Crystal record: FeAlO4 (P21/c)

This crystal was modelled from RuAlO4 (P21/c) by replacing Ru by Fe.

r2SCAN: meta-GGA DFT (VASP), gave the structure
PBEsol: plane-wave DFT (VASP), relaxed for itself
MACE-MPA-0: machine-learned potential, relaxed for itself

Computing times, on virtual CPUs of a shared Intel Xeon server
Method | k-points | One run
r2SCAN (VASP) | 6×7×6 | not given
PBEsol (VASP) | 6×7×6 | not given
HSE06 (VASP) | 4×4×4 | not given
MACE-MPA-0 | n/a | under 1 s on 1 CPU
PBEsol+DMFT (w2dynamics) | 8×8×8 | 13 min on 8 CPUs
One run is the wall time to compute the 12-atom cell from scratch, at fixed geometry with those k-points, plus any analysis of its bands, orbitals and charges, which differs between methods. DMFT's k-points and times are for primitive cells, which can have fewer atoms, and one run covers its bands and all the iterations of its loop.

r2SCAN tends to overstate a metal's moments. r2SCAN often misses the gap of magnetic compounds like this one. The density of states is a broadened average over interpolated bands, and can be 20% or more from the value at the Fermi level itself. Bulk FeAlO4 was computed with parallel spins. At its relaxed geometry under PBEsol, the lower of two antiparallel starts ends about 20 meV per magnetic atom lower, so the moment, gap and stability given are not the ground state's.

Property | Method and value
Formation energy (eV/atom) | r2SCAN gives −2.040, PBEsol gives −1.910
Spin moment per atom (μB) | r2SCAN gives 0.50, PBEsol gives 0.50
Volume per atom (Å³) | r2SCAN gives 8.95, PBEsol gives 8.95, MACE-MPA-0 gives 9.70
Bulk modulus (GPa) | MACE-MPA-0 gives 135
Density of states within 0.4 eV of E_F (states/eV per atom) | r2SCAN gives 0.13, PBEsol gives 0.35

It has no band gap in r2SCAN, and the states at the Fermi level are mainly O p and Fe d. Dynamical mean-field theory (PBEsol+DMFT in w2dynamics; U = 7.2 eV and J = 0.82 eV on Fe d; a static U of 8 eV on O p) describes the paramagnet at 600 K. Such results depend on U and J, and a gap is typically 0.6 eV off. The paramagnet is an insulator, whose states are 22% Fe d just below the gap and 74% just above. It has a gap of about 0.8 eV and unscreened d moments of up to 2.8 μB.

At 0 K, MACE-MPA-0 finds no imaginary vibration at the zone centre.

The crystal is monoclinic (P21/c). Its primitive cell in POSCAR format:
FeAlO4
1.0
5.2172 0 -0.0572
0 4.3529 0
-2.1542 0 4.754
O Al Fe
8 2 2
Direct
0.1598 0.6923 0.8532
0.8402 0.3077 0.1468
0.8402 0.1923 0.6468
0.1598 0.8077 0.3532
0.3478 0.2082 0.1639
0.6522 0.7917 0.8361
0.6522 0.7083 0.3361
0.3478 0.2918 0.6639
0 0.5 0.5
0 0 0
0.5 0.5 0
0.5 0 0.5